Relaxed structures: LaAl3O6

In LaAl3O6, one La atom in 4 was replaced by Sr, Y or Hf. All runs used one cell of 40 atoms, in which the atoms and the lattice relaxed.

LaAl3O6 (C2/c), relaxed in r2SCAN+D3(BJ):
{"group": "C2/c", "cell": {"a": 10.723, "b": 8.85, "c": 6.216, "beta": 118.95}, "sites": [["Al", "4e", 0, 0.1913, 0.75], ["Al", "8f", 0.2035, 0.4418, 0.1761], ["La", "4e", 0, 0.1844, 0.25], ["O", "8f", 0.1036, 0.2839, 0.0211], ["O", "8f", 0.1099, 0.0791, 0.6806], ["O", "8f", 0.1714, 0.4279, 0.4362]]}

Sr substituting for La in LaAl3O6 (C2/c), 1 in 4, spin-polarized, relaxed in HSE06:
{"group": "C2", "cell": {"a": 11.79, "b": 9.135, "c": 10.642, "beta": 112.9}, "sites": [["Al", "2a", 0, 0.1874, 0], ["Al", "2b", 0, 0.6808, 0.5], ["Al", "4c", 0.0415, 0.3142, 0.7395], ["Al", "4c", 0.0477, 0.8124, 0.2446], ["Al", "4c", 0.2098, 0.4352, 0.5053], ["Al", "4c", 0.2107, 0.9429, 0.0169], ["Al", "4c", 0.2488, 0.0637, 0.7549], ["La", "2b", 0, 0.0506, 0.5], ["La", "4c", 0.2413, 0.1983, 0.2611], ["O", "4c", 0.0313, 0.2937, 0.1454], ["O", "4c", 0.0361, 0.7866, 0.6495], ["O", "4c", 0.075, 0.8292, 0.9276], ["O", "4c", 0.0941, 0.3044, 0.4193], ["O", "4c", 0.1109, 0.1549, 0.7132], ["O", "4c", 0.1192, 0.6599, 0.2143], ["O", "4c", 0.1354, 0.591, 0.5283], ["O", "4c", 0.1398, 0.1011, 0.0412], ["O", "4c", 0.158, 0.9453, 0.3359], ["O", "4c", 0.1622, 0.4393, 0.8229], ["O", "4c", 0.2159, 0.9526, 0.6096], ["O", "4c", 0.2266, 0.4451, 0.1077], ["Sr", "2a", 0, 0.5415, 0]]}

Sr substituting for La in LaAl3O6 (C2/c), 1 in 4, spin-polarized, relaxed in PBEsol:
{"group": "C2", "cell": {"a": 11.861, "b": 8.973, "c": 10.69, "beta": 113.22}, "sites": [["Al", "2a", 0, 0.1894, 0], ["Al", "2b", 0, 0.6822, 0.5], ["Al", "4c", 0.0391, 0.3155, 0.7383], ["Al", "4c", 0.0422, 0.8152, 0.2423], ["Al", "4c", 0.2116, 0.4326, 0.5078], ["Al", "4c", 0.2122, 0.9394, 0.0149], ["Al", "4c", 0.2498, 0.5635, 0.2469], ["La", "2b", 0, 0.0538, 0.5], ["La", "4c", 0.2438, 0.1946, 0.2576], ["O", "4c", 0.0339, 0.2966, 0.1473], ["O", "4c", 0.0363, 0.7926, 0.6473], ["O", "4c", 0.0848, 0.8188, 0.9241], ["O", "4c", 0.094, 0.2999, 0.4229], ["O", "4c", 0.1122, 0.1545, 0.7152], ["O", "4c", 0.1178, 0.6602, 0.2175], ["O", "4c", 0.1356, 0.5909, 0.5294], ["O", "4c", 0.1384, 0.0993, 0.0379], ["O", "4c", 0.1567, 0.9496, 0.3317], ["O", "4c", 0.1608, 0.4441, 0.8218], ["O", "4c", 0.2152, 0.9498, 0.6075], ["O", "4c", 0.2215, 0.4448, 0.1063], ["Sr", "2a", 0, 0.5508, 0]]}

Sr substituting for La in LaAl3O6 (C2/c), 1 in 4, spin-polarized, relaxed in r2SCAN:
{"group": "C2", "cell": {"a": 11.83, "b": 9.053, "c": 10.682, "beta": 112.98}, "sites": [["Al", "2a", 0, 0.1884, 0], ["Al", "2b", 0, 0.6807, 0.5], ["Al", "4c", 0.0406, 0.315, 0.7396], ["Al", "4c", 0.0451, 0.8138, 0.2446], ["Al", "4c", 0.2105, 0.4337, 0.5056], ["Al", "4c", 0.2118, 0.9412, 0.0157], ["Al", "4c", 0.2495, 0.0641, 0.7542], ["La", "2b", 0, 0.0529, 0.5], ["La", "4c", 0.2425, 0.1952, 0.2594], ["O", "4c", 0.0319, 0.295, 0.1456], ["O", "4c", 0.0357, 0.7887, 0.6477], ["O", "4c", 0.0811, 0.8242, 0.9236], ["O", "4c", 0.0937, 0.3025, 0.4203], ["O", "4c", 0.112, 0.1551, 0.7154], ["O", "4c", 0.1193, 0.6618, 0.2157], ["O", "4c", 0.1349, 0.5901, 0.5278], ["O", "4c", 0.1381, 0.0988, 0.0388], ["O", "4c", 0.1574, 0.947, 0.3353], ["O", "4c", 0.1615, 0.4419, 0.8229], ["O", "4c", 0.2166, 0.9518, 0.6096], ["O", "4c", 0.224, 0.4457, 0.107], ["Sr", "2a", 0, 0.5466, 0]]}

Sr substituting for La in LaAl3O6 (C2/c), 1 in 4, spin-polarized, relaxed in r2SCAN+D3(BJ):
{"group": "C2", "cell": {"a": 11.795, "b": 9.009, "c": 10.621, "beta": 112.84}, "sites": [["Al", "2a", 0, 0.1897, 0], ["Al", "2b", 0, 0.6817, 0.5], ["Al", "4c", 0.0403, 0.3161, 0.7386], ["Al", "4c", 0.0451, 0.8142, 0.2434], ["Al", "4c", 0.2107, 0.4331, 0.5067], ["Al", "4c", 0.2118, 0.9404, 0.0167], ["Al", "4c", 0.2493, 0.063, 0.7543], ["La", "2b", 0, 0.0535, 0.5], ["La", "4c", 0.2428, 0.1948, 0.259], ["O", "4c", 0.0323, 0.297, 0.1461], ["O", "4c", 0.0359, 0.7899, 0.6484], ["O", "4c", 0.0805, 0.8224, 0.9262], ["O", "4c", 0.0936, 0.3014, 0.4219], ["O", "4c", 0.1122, 0.155, 0.7166], ["O", "4c", 0.1196, 0.6608, 0.2165], ["O", "4c", 0.1347, 0.5906, 0.5269], ["O", "4c", 0.1378, 0.0994, 0.0375], ["O", "4c", 0.1574, 0.948, 0.3336], ["O", "4c", 0.1613, 0.4439, 0.8214], ["O", "4c", 0.2161, 0.9507, 0.6089], ["O", "4c", 0.2243, 0.4434, 0.1068], ["Sr", "2a", 0, 0.547, 0]]}

Y substituting for La in LaAl3O6 (C2/c), 1 in 4, relaxed in HSE06:
{"group": "C2", "cell": {"a": 11.819, "b": 8.838, "c": 10.787, "beta": 114.19}, "sites": [["Al", "2a", 0, 0.1975, 0], ["Al", "2b", 0, 0.6761, 0.5], ["Al", "4c", 0.0317, 0.8128, 0.2398], ["Al", "4c", 0.0401, 0.3155, 0.7406], ["Al", "4c", 0.2139, 0.4292, 0.504], ["Al", "4c", 0.2146, 0.9402, 0.0148], ["Al", "4c", 0.2451, 0.5665, 0.2409], ["La", "2b", 0, 0.054, 0.5], ["La", "4c", 0.2438, 0.1854, 0.2572], ["O", "4c", 0.031, 0.3089, 0.1438], ["O", "4c", 0.04, 0.7862, 0.6464], ["O", "4c", 0.0946, 0.2956, 0.4203], ["O", "4c", 0.0966, 0.808, 0.9238], ["O", "4c", 0.1075, 0.6586, 0.2074], ["O", "4c", 0.1137, 0.1522, 0.7196], ["O", "4c", 0.1346, 0.0977, 0.0366], ["O", "4c", 0.1362, 0.5862, 0.5268], ["O", "4c", 0.152, 0.942, 0.3362], ["O", "4c", 0.1637, 0.4448, 0.8163], ["O", "4c", 0.202, 0.4691, 0.087], ["O", "4c", 0.2199, 0.9524, 0.6147], ["Y", "2a", 0, 0.5698, 0]]}

Y substituting for La in LaAl3O6 (C2/c), 1 in 4, relaxed in PBEsol:
{"group": "C2", "cell": {"a": 11.833, "b": 8.767, "c": 10.734, "beta": 114.03}, "sites": [["Al", "2a", 0, 0.2006, 0], ["Al", "2b", 0, 0.6775, 0.5], ["Al", "4c", 0.031, 0.8147, 0.2376], ["Al", "4c", 0.039, 0.3169, 0.7382], ["Al", "4c", 0.2149, 0.9375, 0.0174], ["Al", "4c", 0.2152, 0.4281, 0.5062], ["Al", "4c", 0.2459, 0.5646, 0.2402], ["La", "2b", 0, 0.0529, 0.5], ["La", "4c", 0.2433, 0.1863, 0.2573], ["O", "4c", 0.0317, 0.3145, 0.1447], ["O", "4c", 0.0412, 0.789, 0.6478], ["O", "4c", 0.0952, 0.2927, 0.4237], ["O", "4c", 0.0965, 0.8025, 0.928], ["O", "4c", 0.1092, 0.6592, 0.2083], ["O", "4c", 0.1119, 0.1488, 0.7217], ["O", "4c", 0.1342, 0.0984, 0.0357], ["O", "4c", 0.1368, 0.5885, 0.5251], ["O", "4c", 0.1508, 0.9467, 0.3335], ["O", "4c", 0.1641, 0.4468, 0.8119], ["O", "4c", 0.2014, 0.4643, 0.0856], ["O", "4c", 0.2188, 0.9496, 0.6139], ["Y", "2a", 0, 0.571, 0]]}

Y substituting for La in LaAl3O6 (C2/c), 1 in 4, relaxed in r2SCAN:
{"group": "C2", "cell": {"a": 11.842, "b": 8.819, "c": 10.731, "beta": 113.94}, "sites": [["Al", "2a", 0, 0.1963, 0], ["Al", "2b", 0, 0.6773, 0.5], ["Al", "4c", 0.0321, 0.8133, 0.2381], ["Al", "4c", 0.0394, 0.317, 0.7398], ["Al", "4c", 0.2143, 0.4296, 0.5059], ["Al", "4c", 0.2145, 0.9376, 0.0153], ["Al", "4c", 0.2457, 0.5667, 0.2412], ["La", "2b", 0, 0.0542, 0.5], ["La", "4c", 0.2451, 0.1883, 0.2552], ["O", "4c", 0.0304, 0.3111, 0.1427], ["O", "4c", 0.0388, 0.7887, 0.6464], ["O", "4c", 0.0946, 0.2962, 0.4214], ["O", "4c", 0.0971, 0.804, 0.9254], ["O", "4c", 0.1081, 0.6578, 0.2077], ["O", "4c", 0.114, 0.1529, 0.7215], ["O", "4c", 0.1336, 0.0961, 0.0345], ["O", "4c", 0.1362, 0.5877, 0.5269], ["O", "4c", 0.1524, 0.943, 0.3336], ["O", "4c", 0.1629, 0.4466, 0.816], ["O", "4c", 0.2038, 0.4644, 0.089], ["O", "4c", 0.2195, 0.9528, 0.6136], ["Y", "2a", 0, 0.5648, 0]]}

Y substituting for La in LaAl3O6 (C2/c), 1 in 4, relaxed in r2SCAN+D3(BJ):
{"group": "C2", "cell": {"a": 11.819, "b": 8.776, "c": 10.669, "beta": 113.84}, "sites": [["Al", "2a", 0, 0.1965, 0], ["Al", "2b", 0, 0.678, 0.5], ["Al", "4c", 0.032, 0.8139, 0.237], ["Al", "4c", 0.0389, 0.3178, 0.7388], ["Al", "4c", 0.2146, 0.9362, 0.0162], ["Al", "4c", 0.2147, 0.4294, 0.5072], ["Al", "4c", 0.2461, 0.5663, 0.2411], ["La", "2b", 0, 0.0541, 0.5], ["La", "4c", 0.2453, 0.1893, 0.2547], ["O", "4c", 0.0305, 0.3127, 0.1428], ["O", "4c", 0.0388, 0.7901, 0.6468], ["O", "4c", 0.0949, 0.2957, 0.4228], ["O", "4c", 0.0974, 0.8015, 0.9271], ["O", "4c", 0.1087, 0.6577, 0.2081], ["O", "4c", 0.1138, 0.1525, 0.7226], ["O", "4c", 0.1332, 0.0956, 0.0335], ["O", "4c", 0.1362, 0.5886, 0.5262], ["O", "4c", 0.1521, 0.9445, 0.3319], ["O", "4c", 0.1626, 0.4477, 0.8147], ["O", "4c", 0.2042, 0.4619, 0.0893], ["O", "4c", 0.2191, 0.9522, 0.6129], ["Y", "2a", 0, 0.564, 0]]}

Hf substituting for La in LaAl3O6 (C2/c), 1 in 4, spin-polarized, relaxed in HSE06:
{"group": "C2", "cell": {"a": 11.823, "b": 8.927, "c": 10.633, "beta": 114.13}, "sites": [["Al", "2a", 0, 0.1953, 0], ["Al", "2b", 0, 0.6692, 0.5], ["Al", "4c", 0.0289, 0.8101, 0.2344], ["Al", "4c", 0.0413, 0.3171, 0.7397], ["Al", "4c", 0.2152, 0.4284, 0.5043], ["Al", "4c", 0.2177, 0.9436, 0.02], ["Al", "4c", 0.2439, 0.5721, 0.235], ["Hf", "2a", 0, 0.5413, 0], ["La", "2b", 0, 0.0463, 0.5], ["La", "4c", 0.2457, 0.1926, 0.2586], ["O", "4c", 0.0259, 0.318, 0.1377], ["O", "4c", 0.0401, 0.7808, 0.6463], ["O", "4c", 0.097, 0.2946, 0.419], ["O", "4c", 0.1022, 0.6603, 0.1893], ["O", "4c", 0.1029, 0.8184, 0.9218], ["O", "4c", 0.1117, 0.1496, 0.7231], ["O", "4c", 0.136, 0.1008, 0.0392], ["O", "4c", 0.1374, 0.5842, 0.5259], ["O", "4c", 0.1491, 0.9355, 0.3376], ["O", "4c", 0.1674, 0.4418, 0.8068], ["O", "4c", 0.1957, 0.4686, 0.0814], ["O", "4c", 0.2223, 0.9574, 0.6195]]}

Hf substituting for La in LaAl3O6 (C2/c), 1 in 4, spin-polarized, relaxed in PBEsol:
{"group": "C2", "cell": {"a": 11.793, "b": 8.796, "c": 10.595, "beta": 113.71}, "sites": [["Al", "2a", 0, 0.2037, 0], ["Al", "2b", 0, 0.6705, 0.5], ["Al", "4c", 0.0266, 0.8123, 0.2324], ["Al", "4c", 0.041, 0.32, 0.7372], ["Al", "4c", 0.2164, 0.4241, 0.5059], ["Al", "4c", 0.217, 0.9408, 0.0241], ["Al", "4c", 0.2448, 0.5687, 0.2341], ["Hf", "2a", 0, 0.5544, 0], ["La", "2b", 0, 0.0459, 0.5], ["La", "4c", 0.2412, 0.1879, 0.2625], ["O", "4c", 0.0257, 0.3293, 0.1384], ["O", "4c", 0.0438, 0.7828, 0.6489], ["O", "4c", 0.0975, 0.2879, 0.4213], ["O", "4c", 0.1011, 0.8081, 0.9311], ["O", "4c", 0.103, 0.6588, 0.1926], ["O", "4c", 0.1101, 0.1462, 0.7252], ["O", "4c", 0.1351, 0.1034, 0.0386], ["O", "4c", 0.1374, 0.5853, 0.521], ["O", "4c", 0.1472, 0.9406, 0.3358], ["O", "4c", 0.1694, 0.4447, 0.8011], ["O", "4c", 0.1932, 0.4698, 0.0754], ["O", "4c", 0.2216, 0.952, 0.6196]]}

Hf substituting for La in LaAl3O6 (C2/c), 1 in 4, spin-polarized, relaxed in r2SCAN:
{"group": "C2", "cell": {"a": 11.809, "b": 8.884, "c": 10.602, "beta": 113.83}, "sites": [["Al", "2a", 0, 0.198, 0], ["Al", "2b", 0, 0.6708, 0.5], ["Al", "4c", 0.029, 0.8112, 0.2336], ["Al", "4c", 0.0412, 0.3178, 0.739], ["Al", "4c", 0.2153, 0.428, 0.5049], ["Al", "4c", 0.217, 0.9412, 0.0212], ["Al", "4c", 0.2448, 0.5706, 0.2343], ["Hf", "2a", 0, 0.547, 0], ["La", "2b", 0, 0.0469, 0.5], ["La", "4c", 0.2447, 0.1916, 0.2583], ["O", "4c", 0.0259, 0.3213, 0.138], ["O", "4c", 0.0403, 0.7824, 0.6471], ["O", "4c", 0.0965, 0.2937, 0.4206], ["O", "4c", 0.1019, 0.8133, 0.9251], ["O", "4c", 0.1045, 0.6614, 0.1907], ["O", "4c", 0.1109, 0.1476, 0.7257], ["O", "4c", 0.1349, 0.1006, 0.037], ["O", "4c", 0.137, 0.5856, 0.5239], ["O", "4c", 0.1489, 0.938, 0.3368], ["O", "4c", 0.1685, 0.4416, 0.8051], ["O", "4c", 0.1956, 0.4667, 0.0802], ["O", "4c", 0.2226, 0.9561, 0.6197]]}

Hf substituting for La in LaAl3O6 (C2/c), 1 in 4, spin-polarized, relaxed in r2SCAN+D3(BJ):
{"group": "C2", "cell": {"a": 11.772, "b": 8.828, "c": 10.542, "beta": 113.66}, "sites": [["Al", "2a", 0, 0.1996, 0], ["Al", "2b", 0, 0.6719, 0.5], ["Al", "4c", 0.029, 0.8121, 0.2326], ["Al", "4c", 0.0407, 0.3186, 0.7378], ["Al", "4c", 0.2157, 0.4275, 0.5062], ["Al", "4c", 0.2167, 0.9394, 0.0224], ["Al", "4c", 0.2455, 0.5694, 0.2342], ["Hf", "2a", 0, 0.5506, 0], ["La", "2b", 0, 0.0469, 0.5], ["La", "4c", 0.244, 0.1915, 0.2582], ["O", "4c", 0.0262, 0.3234, 0.1387], ["O", "4c", 0.0407, 0.7837, 0.6479], ["O", "4c", 0.0965, 0.2928, 0.4224], ["O", "4c", 0.1011, 0.8093, 0.9282], ["O", "4c", 0.1062, 0.6618, 0.1924], ["O", "4c", 0.1103, 0.1468, 0.7266], ["O", "4c", 0.1343, 0.1003, 0.0359], ["O", "4c", 0.137, 0.5868, 0.5226], ["O", "4c", 0.1484, 0.9405, 0.3354], ["O", "4c", 0.1688, 0.442, 0.8033], ["O", "4c", 0.1961, 0.4649, 0.0798], ["O", "4c", 0.2223, 0.9548, 0.6192]]}
